Relaxed structures: Hf3S5Se

In Hf3S5Se, every Hf atom was replaced by Zr or Sn. Each began in the structure of Hf3S5Se, and the atoms and the lattice relaxed within its symmetry.

Hf3S5Se (P3m1), relaxed in r2SCAN+rVV10 (VASP):
{"group": "P3m1", "cell": {"a": 3.645, "c": 17.785}, "sites": [["Hf", "1a", 0, 0, 0.0009], ["Hf", "1a", 0, 0, 0.3301], ["Hf", "1a", 0, 0, 0.6731], ["S", "1b", "1/3", "2/3", 0.2499], ["S", "1b", "1/3", "2/3", 0.9207], ["S", "1c", "2/3", "1/3", 0.081], ["S", "1c", "2/3", "1/3", 0.4103], ["S", "1c", "2/3", "1/3", 0.752], ["Se", "1b", "1/3", "2/3", 0.582]]}

Zr3S5Se (P3m1), relaxed in PBE+D3(BJ) (VASP) (doubtful):
{"group": "P3m1", "cell": {"a": 3.652, "c": 17.315}, "sites": [["S", "1b", "1/3", "2/3", 0.2465], ["S", "1b", "1/3", "2/3", 0.917], ["S", "1c", "2/3", "1/3", 0.0848], ["S", "1c", "2/3", "1/3", 0.4143], ["S", "1c", "2/3", "1/3", 0.7555], ["Se", "1b", "1/3", "2/3", 0.5773], ["Zr", "1a", 0, 0, 0.0009], ["Zr", "1a", 0, 0, 0.3303], ["Zr", "1a", 0, 0, 0.6733]]}
